Relaxed structures: MgZn2O3

In MgZn2O3, every Mg atom was replaced by Ca, Cu, Cd or Sn. Each began in the structure of MgZn2O3, and the atoms and the lattice relaxed within its symmetry.

CuZn2O3 (P3m1), spin-polarized, relaxed in PBE (VASP):
{"group": "P3m1", "cell": {"a": 3.257, "c": 15.945}, "sites": [["Cu", "1b", "1/3", "2/3", 0.3347], ["Cu", "1b", "1/3", "2/3", 0.6685], ["O", "1b", "1/3", "2/3", 0.2068], ["O", "1b", "1/3", "2/3", 0.5393], ["O", "1b", "1/3", "2/3", 0.8731], ["O", "1c", "2/3", "1/3", 0.0403], ["O", "1c", "2/3", "1/3", 0.3725], ["O", "1c", "2/3", "1/3", 0.705], ["Zn", "1b", "1/3", "2/3", 0.9998], ["Zn", "1c", "2/3", "1/3", 0.1673], ["Zn", "1c", "2/3", "1/3", 0.5004], ["Zn", "1c", "2/3", "1/3", 0.8318]]}

SnZn2O3 (P3m1), unstable to distortion according to a learned potential, relaxed in PBE (VASP):
{"group": "P3m1", "cell": {"a": 3.348, "c": 17.965}, "sites": [["O", "1b", "1/3", "2/3", 0.1703], ["O", "1b", "1/3", "2/3", 0.5263], ["O", "1b", "1/3", "2/3", 0.8854], ["O", "1c", "2/3", "1/3", 0.028], ["O", "1c", "2/3", "1/3", 0.3841], ["O", "1c", "2/3", "1/3", 0.7426], ["Sn", "1b", "1/3", "2/3", 0.3192], ["Sn", "1b", "1/3", "2/3", 0.677], ["Zn", "1b", "1/3", "2/3", 0.002], ["Zn", "1c", "2/3", "1/3", 0.144], ["Zn", "1c", "2/3", "1/3", 0.5011], ["Zn", "1c", "2/3", "1/3", 0.8594]]}

CdZn2O3 (P3m1), held on the lattice of MgZn2O3, relaxed in PBE (VASP):
{"group": "P3m1", "cell": {"a": 3.295, "c": 15.729}, "sites": [["Cd", "1b", "1/3", "2/3", 0.3233], ["Cd", "1b", "1/3", "2/3", 0.6693], ["O", "1b", "1/3", "2/3", 0.1863], ["O", "1b", "1/3", "2/3", 0.5324], ["O", "1b", "1/3", "2/3", 0.8789], ["O", "1c", "2/3", "1/3", 0.033], ["O", "1c", "2/3", "1/3", 0.3809], ["O", "1c", "2/3", "1/3", 0.7269], ["Zn", "1b", "1/3", "2/3", 0.0019], ["Zn", "1c", "2/3", "1/3", 0.156], ["Zn", "1c", "2/3", "1/3", 0.5022], ["Zn", "1c", "2/3", "1/3", 0.8483]]}
